Relaxed structures: PbSi2C3

Hydrostatic pressure was applied to PbSi2C3. The atoms and the lattice relaxed at each pressure.

PbSi2C3 (P3m1), relaxed in PBEsol (GPAW):
{"group": "P3m1", "cell": {"a": 3.284, "c": 8.167}, "sites": [["C", "1a", 0, 0, 0.365], ["C", "1b", "1/3", "2/3", 0.9631], ["C", "1c", "2/3", "1/3", 0.6649], ["Pb", "1a", 0, 0, 0.0851], ["Si", "1b", "1/3", "2/3", 0.7385], ["Si", "1c", "2/3", "1/3", 0.4334]]}

PbSi2C3 (P3m1), at 1.5 GPa, relaxed in PBEsol (GPAW):
{"group": "P3m1", "cell": {"a": 3.274, "c": 8.146}, "sites": [["C", "1a", 0, 0, 0.365], ["C", "1b", "1/3", "2/3", 0.963], ["C", "1c", "2/3", "1/3", 0.6649], ["Pb", "1a", 0, 0, 0.0854], ["Si", "1b", "1/3", "2/3", 0.7384], ["Si", "1c", "2/3", "1/3", 0.4334]]}

PbSi2C3 (P3m1), at 3 GPa, relaxed in PBEsol (GPAW):
{"group": "P3m1", "cell": {"a": 3.265, "c": 8.125}, "sites": [["C", "1a", 0, 0, 0.365], ["C", "1b", "1/3", "2/3", 0.9629], ["C", "1c", "2/3", "1/3", 0.6649], ["Pb", "1a", 0, 0, 0.0856], ["Si", "1b", "1/3", "2/3", 0.7382], ["Si", "1c", "2/3", "1/3", 0.4333]]}

PbSi2C3 (P3m1), at 6 GPa, relaxed in PBEsol (GPAW):
{"group": "P3m1", "cell": {"a": 3.246, "c": 8.086}, "sites": [["C", "1a", 0, 0, 0.365], ["C", "1b", "1/3", "2/3", 0.9628], ["C", "1c", "2/3", "1/3", 0.6649], ["Pb", "1a", 0, 0, 0.0861], ["Si", "1b", "1/3", "2/3", 0.738], ["Si", "1c", "2/3", "1/3", 0.4332]]}
